Trigonal LiRuBi2O6 from first principles

The starting structure is a calculated one from the Alexandria database (agm004948062).

Method
Structure relaxed by PBEsol in the program VASP. Also run on that structure: the hybrid HSE06 (VASP). Relaxed separately: the machine-learned potential SevenNet-l3i5.

Computing times, on virtual CPUs of a shared Intel Xeon server
Method | k-points | One run
PBEsol (VASP) | 7×7×7 | not given
r2SCAN (VASP) | 7×7×7 | not given
TASK (VASP) | 7×7×7 | not given
HSE06 (VASP) | 6×6×6 | not given
SevenNet-l3i5 | n/a | under 1 s on 1 CPU
PBEsol+DMFT (w2dynamics) | 8×8×8 | 21 min on 8 CPUs
One run is the wall time to compute the 10-atom cell from scratch, at fixed geometry with those k-points, plus any analysis of its bands, orbitals and charges, which differs between methods. HSE06 (VASP) takes its exact exchange from every second k-point along each axis. DMFT's k-points and times are for primitive cells, which can have fewer atoms, and one run covers its bands and all the iterations of its loop.

Spin-orbit coupling is left out of the properties listed below, though the crystal holds Bi. Bulk LiRuBi2O6 was computed with parallel spins. At its relaxed geometry under PBEsol, one antiparallel start ends about 120 meV per magnetic atom lower, so the moment, gap and stability given are not the ground state's.

Structure
data_LiRuBi2O6
_symmetry_space_group_name_H-M 'R3'
_symmetry_Int_Tables_number 146
_cell_length_a 5.572
_cell_length_b 5.572
_cell_length_c 13.748
_cell_angle_alpha 90
_cell_angle_beta 90
_cell_angle_gamma 120
loop_
_atom_site_label
_atom_site_fract_x
_atom_site_fract_y
_atom_site_fract_z
Li1 0 0 0.0029
O1 0.0322 0.6044 0.274
O2 0.0867 0.3342 0.1115
Ru1 0 0 0.5171
Bi1 0 0 0.2317
Bi2 0 0 0.736

Li has 6 O at 2.02 to 2.24 Å; Bi has 6 O at 2.34 to 2.41 Å; Ru has 6 O at 1.94 to 1.97 Å.

Stability
At 0 K, SevenNet-l3i5 finds no imaginary vibration in a supercell of 80 atoms.

Properties
Property | PBEsol | HSE06 | SevenNet-l3i5
Band gap (eV) | 0.00 | 1.34 | n/a
Formation energy (eV/atom) | −1.338 | n/a | −1.237
Spin moment per atom (μB) | 0.26 | 0.30 | n/a
Volume per atom (Å³) | 12.32 | n/a | 13.16
Bulk modulus (GPa) | n/a | n/a | 49

It has no band gap in PBEsol. Dynamical mean-field theory (PBEsol+DMFT in w2dynamics; U = 4.8 eV and J = 0.62 eV on Ru d; a static U of 8 eV on O p) describes the paramagnet at 600 K. Such results depend on U and J, and a gap is typically 0.6 eV off. The paramagnet is an insulator, whose states are 39% Ru d just below the gap and 71% just above. It has a gap of about 0.7 eV and unscreened d moments of up to 2.3 μB.